Computed properties of SrPd2GaAl (I-4m2)

SrPd2GaAl was modelled from SrPt2GaAl (I-4m2) by replacing Pt by Pd.

Structure relaxed by r2SCAN in our DFT code. Relaxed separately: PBEsol (our DFT code) and the machine-learned potential MACE-MPA-0.

Computing times, on virtual CPUs of a shared AMD EPYC server
Method | k-points | One run
r2SCAN (our DFT code) | 9×9×9 | 60 s on 1 CPU
r2SCAN (VASP) | 9×9×9 | not given
PBEsol (our DFT code) | 9×9×9 | 37 s on 1 CPU
r2SCAN+rVV10 (VASP) | 9×9×9 | not given
OFR2 (VASP) | 9×9×9 | not given
HSE06 (our DFT code) | 7×7×7 | 53 s on 4 CPUs
MACE-MPA-0 | n/a | under 1 s on 1 CPU
One run is the wall time to compute the 5-atom cell from scratch, at fixed geometry with those k-points, plus any analysis of its bands, orbitals and charges, which differs between methods.

The density of states is a broadened average over interpolated bands, and can be 20% or more from the value at the Fermi level itself.

{"space_group": "I-4m2 (No. 119)", "abc_angstrom": [4.254, 4.254, 11.157], "angles": [90, 90, 90], "sites": [["Al", "2c", 0, 0.5, 0.25], ["Ga", "2d", 0.5, 0, 0.25], ["Sr", "2a", 0, 0, 0], ["Pd", "4e", 0, 0, 0.3736]]}

Property | r2SCAN | PBEsol | MACE-MPA-0
Formation energy (eV/atom) | −0.717 | −0.684 | −0.698
Volume per atom (Å³) | 20.19 | 19.73 | 20.67
Bulk modulus (GPa) | n/a | 83 | 64
Density of states at E_F (states/eV per atom) | 0.47 | 0.50 | n/a
Highest phonon at Γ (cm⁻¹) | n/a | 260 | 216

It has no band gap in r2SCAN. It has none in HSE06 either.

At 0 K, PBEsol finds no imaginary vibration at the zone centre.